Relaxed structures: NaSnBr3

In a sheet of NaSnBr3, one Br atom in 12 (next to 3 Na and 3 Sn) was replaced by S or Cl. All runs used one cell of 20 atoms, in which the atoms and the in-plane lattice relaxed.

A sheet of NaSnBr3, relaxed in r2SCAN:
20
Lattice="7.4289 4.2792 0 -7.4289 4.2792 0 0 0 20.2251" pbc="T T F"
Br -6.235 4.279 6.532
Br 1.194 4.279 6.532
Br -2.426 2.14 6.711
Br -2.426 6.419 6.711
Sn -0.055 2.14 8.025
Sn -0.055 6.419 8.025
Na -3.72 4.279 8.221
Na 3.709 4.279 8.221
Br 2.522 2.14 10.129
Br -1.193 4.279 10.096
Br 6.236 4.279 10.096
Br 2.522 6.419 10.129
Na -0.005 2.14 12.004
Na -0.005 6.419 12.004
Sn -3.769 4.279 12.2
Sn 3.66 4.279 12.2
Br -6.141 4.279 13.515
Br 1.288 4.279 13.515
Br -2.521 2.14 13.693
Br -2.521 6.419 13.693

A sheet of NaSnBr3, relaxed in PBEsol:
20
Lattice="7.4 4.2345 0 -7.4 4.2345 0 0 0 20.2251" pbc="T T F"
Br -6.222 4.235 6.594
Br 1.178 4.235 6.594
Br -2.391 2.117 6.727
Br -2.391 6.352 6.727
Sn -0.051 2.117 8.101
Sn -0.051 6.352 8.101
Na -3.7 4.235 8.192
Na 3.7 4.235 8.192
Br 2.489 2.117 10.122
Br -1.211 4.235 10.103
Br 6.189 4.235 10.103
Br 2.489 6.352 10.122
Na 0 2.117 12.033
Na 0 6.352 12.033
Sn -3.751 4.235 12.125
Sn 3.649 4.235 12.125
Br -6.091 4.235 13.498
Br 1.309 4.235 13.498
Br -2.522 2.117 13.631
Br -2.522 6.352 13.631

A sheet of NaSnBr3, relaxed in r2SCAN+D3(BJ)+SOC:
20
Lattice="7.3285 4.2383 0 -7.3285 4.2383 0 0 0 20.2251" pbc="T T F"
Br -6.129 4.238 6.505
Br 1.199 4.238 6.505
Br -2.417 2.119 6.704
Br -2.417 6.357 6.704
Sn -0.047 2.119 8.009
Sn -0.047 6.357 8.009
Na -3.672 4.238 8.252
Na 3.656 4.238 8.252
Br 2.486 2.119 10.133
Br -1.178 4.238 10.092
Br 6.15 4.238 10.092
Br 2.486 6.357 10.133
Na -0.008 2.119 11.973
Na -0.008 6.357 11.973
Sn -3.711 4.238 12.216
Sn 3.617 4.238 12.216
Br -6.081 4.238 13.522
Br 1.247 4.238 13.522
Br -2.465 2.119 13.721
Br -2.465 6.357 13.721

A sheet of NaSnBr3, relaxed in HSE06:
20
Lattice="7.5225 4.3226 0 -7.5225 4.3226 0 0 0 20.2251" pbc="T T F"
Br -6.346 4.323 6.575
Br 1.176 4.323 6.575
Br -2.422 2.161 6.721
Br -2.422 6.484 6.721
Sn -0.061 2.161 8.059
Sn -0.061 6.484 8.059
Na -3.765 4.323 8.165
Na 3.758 4.323 8.165
Br 2.555 2.161 10.13
Br -1.206 4.323 10.095
Br 6.316 4.323 10.095
Br 2.555 6.484 10.13
Na -0.003 2.161 12.06
Na -0.003 6.484 12.06
Sn -3.822 4.323 12.166
Sn 3.7 4.323 12.166
Br -6.183 4.323 13.505
Br 1.34 4.323 13.505
Br -2.585 2.161 13.65
Br -2.585 6.484 13.65

A sheet of NaSnBr3, relaxed in HISS+SOC:
20
Lattice="7.4845 4.3044 0 -7.4845 4.3044 0 0 0 20.2251" pbc="T T F"
Br -6.325 4.304 6.57
Br 1.16 4.304 6.57
Br -2.403 2.152 6.741
Br -2.403 6.457 6.741
Sn -0.055 2.152 8.056
Sn -0.055 6.457 8.056
Na -3.754 4.304 8.194
Na 3.73 4.304 8.194
Br 2.549 2.152 10.131
Br -1.193 4.304 10.094
Br 6.291 4.304 10.094
Br 2.549 6.457 10.131
Na -0.012 2.152 12.032
Na -0.012 6.457 12.032
Sn -3.797 4.304 12.169
Sn 3.687 4.304 12.169
Br -6.145 4.304 13.484
Br 1.339 4.304 13.484
Br -2.582 2.152 13.655
Br -2.582 6.457 13.655

S substituting for Br (next to 3 Na and 3 Sn) in a sheet of NaSnBr3, 1 in 12, relaxed in r2SCAN:
20
Lattice="7.4026 4.2219 0 -7.4026 4.2219 0 0 0 20.2251" pbc="T T F"
Br 1.31 4.09 6.648
Br -6.093 4.353 6.648
Br -2.387 6.333 6.665
Br -2.143 2.111 6.989
Sn -0.056 6.333 8.042
Sn 0.303 2.111 8.334
Na 3.775 4.174 8.282
Na -3.628 4.27 8.282
S 2.297 2.111 10.125
Br 6.25 4.144 10.077
Br -1.153 4.3 10.077
Br 2.447 6.333 10.11
Na -0.072 2.111 12.02
Sn 3.456 4.039 11.954
Sn -3.946 4.405 11.954
Na -0.08 6.333 12.091
Br -2.698 2.111 13.311
Br -6.137 4.236 13.494
Br 1.265 4.207 13.494
Br -2.614 6.333 13.654

S substituting for Br (next to 3 Na and 3 Sn) in a sheet of NaSnBr3, 1 in 12, relaxed in PBEsol:
20
Lattice="7.369 4.1359 0 -7.369 4.1359 0 0 0 20.2251" pbc="T T F"
Br -2.341 6.204 6.644
Br 1.253 4.052 6.652
Br -6.116 4.22 6.652
Br -2.148 2.068 6.983
Sn -0.049 6.204 8.083
Na 3.727 4.067 8.25
Na -3.642 4.204 8.25
Sn 0.236 2.068 8.385
Br 6.167 4.102 10.104
Br -1.202 4.17 10.104
Br 2.416 6.204 10.114
S 2.315 2.068 10.151
Sn 3.478 3.959 11.905
Sn -3.891 4.312 11.905
Na -0.035 2.068 12.06
Na -0.057 6.204 12.086
Br -2.666 2.068 13.312
Br -6.047 4.136 13.497
Br 1.322 4.136 13.497
Br -2.578 6.204 13.618

S substituting for Br (next to 3 Na and 3 Sn) in a sheet of NaSnBr3, 1 in 12, relaxed in r2SCAN+D3(BJ)+SOC:
20
Lattice="7.3208 4.1539 0 -7.3208 4.1539 0 0 0 20.2251" pbc="T T F"
Br 1.294 4.064 6.61
Br -6.026 4.244 6.61
Br -2.371 6.231 6.638
Br -2.152 2.077 6.971
Sn -0.048 6.231 8.01
Sn 0.272 2.077 8.338
Na 3.713 4.097 8.304
Na -3.608 4.211 8.304
S 2.294 2.077 10.129
Br 6.157 4.125 10.093
Br -1.164 4.183 10.093
Br 2.42 6.231 10.119
Na -0.065 2.077 12.01
Sn 3.44 3.977 11.966
Sn -3.881 4.331 11.966
Na -0.068 6.231 12.041
Br -2.644 2.077 13.368
Br 1.251 4.147 13.502
Br -6.07 4.16 13.502
Br -2.539 6.231 13.673

S substituting for Br (next to 3 Na and 3 Sn) in a sheet of NaSnBr3, 1 in 12, relaxed in HSE06:
20
Lattice="7.4614 4.3032 0 -7.4614 4.3032 0 0 0 20.2251" pbc="T T F"
Br 1.319 4.097 6.695
Br -6.143 4.51 6.695
Br -2.407 6.455 6.699
Br -2.115 2.152 7.034
Sn -0.071 6.455 8.083
Sn 0.348 2.152 8.335
Na -3.639 4.343 8.251
Na 3.822 4.263 8.251
Br 6.328 4.142 10.036
Br -1.133 4.464 10.036
S 2.264 2.152 10.129
Br 2.457 6.455 10.089
Sn 3.464 4.125 11.937
Sn -3.997 4.481 11.937
Na -0.054 2.152 12.054
Na -0.097 6.455 12.155
Br -2.733 2.152 13.235
Br -6.179 4.316 13.489
Br 1.282 4.291 13.489
Br -2.698 6.455 13.62

Cl substituting for Br (next to 3 Na and 3 Sn) in a sheet of NaSnBr3, 1 in 12, relaxed in r2SCAN:
20
Lattice="7.3892 4.2581 0 -7.3892 4.2581 0 0 0 20.2251" pbc="T T F"
Br 1.193 4.232 6.515
Br -6.196 4.284 6.515
Br -2.452 6.387 6.718
Br -2.416 2.129 6.787
Sn -0.029 2.129 8.038
Sn -0.064 6.387 8.004
Na 3.651 4.205 8.298
Na -3.738 4.311 8.298
Br 6.214 4.222 10.098
Br -1.175 4.294 10.098
Br 2.481 6.387 10.127
Cl 2.524 2.129 10.152
Na 0.076 2.129 11.899
Na -0.005 6.387 12.023
Sn 3.633 4.234 12.169
Sn -3.756 4.282 12.169
Br 1.283 4.241 13.513
Br -6.107 4.276 13.513
Br -2.497 2.129 13.612
Br -2.508 6.387 13.706

Cl substituting for Br (next to 3 Na and 3 Sn) in a sheet of NaSnBr3, 1 in 12, relaxed in PBEsol:
20
Lattice="7.3603 4.214 0 -7.3603 4.214 0 0 0 20.2251" pbc="T T F"
Br -6.173 4.238 6.578
Br 1.187 4.191 6.578
Br -2.417 6.321 6.725
Br -2.37 2.107 6.812
Sn -0.014 2.107 8.125
Sn -0.057 6.321 8.07
Na 3.651 4.167 8.265
Na -3.71 4.261 8.265
Br -1.194 4.245 10.103
Br 6.167 4.183 10.103
Br 2.443 6.321 10.113
Cl 2.494 2.107 10.155
Na 0.065 2.107 11.941
Na -0.005 6.321 12.047
Sn -3.746 4.239 12.091
Sn 3.614 4.189 12.091
Br -2.501 2.107 13.55
Br -6.062 4.229 13.498
Br 1.298 4.199 13.498
Br -2.517 6.321 13.641

Cl substituting for Br (next to 3 Na and 3 Sn) in a sheet of NaSnBr3, 1 in 12, relaxed in r2SCAN+D3(BJ)+SOC:
20
Lattice="7.2888 4.2164 0 -7.2888 4.2164 0 0 0 20.2251" pbc="T T F"
Br -6.091 4.235 6.486
Br 1.198 4.197 6.486
Br -2.438 6.325 6.709
Br -2.412 2.108 6.785
Sn -0.025 2.108 8.025
Sn -0.053 6.325 7.985
Na 3.595 4.159 8.329
Na -3.693 4.273 8.329
Cl 2.486 2.108 10.145
Br -1.161 4.243 10.094
Br 6.127 4.19 10.094
Br 2.448 6.325 10.137
Na 0.077 2.108 11.871
Na -0.008 6.325 11.992
Sn -3.697 4.241 12.185
Sn 3.591 4.192 12.185
Br -6.047 4.233 13.521
Br 1.242 4.2 13.521
Br -2.442 2.108 13.637
Br -2.449 6.325 13.736

Cl substituting for Br (next to 3 Na and 3 Sn) in a sheet of NaSnBr3, 1 in 12, relaxed in HSE06:
20
Lattice="7.4886 4.3028 0 -7.4886 4.3028 0 0 0 20.2251" pbc="T T F"
Br -6.307 4.345 6.563
Br 1.181 4.26 6.563
Br -2.454 6.454 6.735
Br -2.4 2.151 6.787
Sn -0.075 6.454 8.046
Sn -0.028 2.151 8.071
Na -3.779 4.344 8.239
Na 3.71 4.262 8.239
Br 6.299 4.246 10.098
Br -1.19 4.36 10.098
Br 2.516 6.454 10.107
Cl 2.559 2.151 10.179
Na 0.071 2.151 11.956
Sn -3.817 4.327 12.133
Sn 3.672 4.278 12.133
Na -0.008 6.454 12.077
Br -6.156 4.317 13.501
Br 1.333 4.289 13.501
Br -2.56 2.151 13.567
Br -2.587 6.454 13.66

Cl substituting for Br (next to 3 Na and 3 Sn) in a sheet of NaSnBr3, 1 in 12, relaxed in HISS+SOC:
20
Lattice="7.45 4.2872 0 -7.45 4.2872 0 0 0 20.2251" pbc="T T F"
Br 1.163 4.221 6.556
Br -6.287 4.354 6.556
Br -2.386 2.144 6.813
Br -2.434 6.431 6.758
Sn -0.071 6.431 8.046
Sn -0.019 2.144 8.063
Na 3.679 4.24 8.271
Na -3.771 4.335 8.271
Br 6.273 4.202 10.094
Br -1.177 4.372 10.094
Br 2.507 6.431 10.114
Cl 2.553 2.144 10.179
Na 0.071 2.144 11.907
Sn -3.79 4.312 12.137
Sn 3.66 4.262 12.137
Na -0.016 6.431 12.063
Br -6.118 4.308 13.479
Br 1.332 4.267 13.479
Br -2.55 2.144 13.568
Br -2.587 6.431 13.668
